Relaxed structures: ScNaF4

A uniaxial stress strained ScNaF4 along [0001]. Positive strain is tensile. Indices refer to the conventional cell of the ordered crystal (R-3m). The atoms and the rest of the lattice relaxed, so that the only stress is the imposed one.

ScNaF4 (R-3m), +0.8% uniaxial strain along [0001], relaxed in PBE (VASP):
{"group": "R-3m", "cell": {"a": 3.769, "c": 18.625}, "sites": [["F", "6c", 0, 0, 0.1079], ["F", "6c", 0, 0, 0.3587], ["Na", "3b", 0, 0, 0.5], ["Sc", "3a", 0, 0, 0]]}

ScNaF4 (R-3m), +1.6% uniaxial strain along [0001], relaxed in PBE (VASP):
{"group": "R-3m", "cell": {"a": 3.764, "c": 18.773}, "sites": [["F", "6c", 0, 0, 0.1073], ["F", "6c", 0, 0, 0.3586], ["Na", "3b", 0, 0, 0.5], ["Sc", "3a", 0, 0, 0]]}

ScNaF4 (R-3m), +2.4% uniaxial strain along [0001], relaxed in PBE (VASP):
{"group": "R-3m", "cell": {"a": 3.759, "c": 18.921}, "sites": [["F", "6c", 0, 0, 0.1067], ["F", "6c", 0, 0, 0.3586], ["Na", "3b", 0, 0, 0.5], ["Sc", "3a", 0, 0, 0]]}

ScNaF4 (R-3m), +2.4% uniaxial strain along [0001], other dimensions held, relaxed in PBE (VASP):
{"group": "R-3m", "cell": {"a": 3.775, "c": 18.921}, "sites": [["F", "6c", 0, 0, 0.1066], ["F", "6c", 0, 0, 0.3582], ["Na", "3b", 0, 0, 0.5], ["Sc", "3a", 0, 0, 0]]}
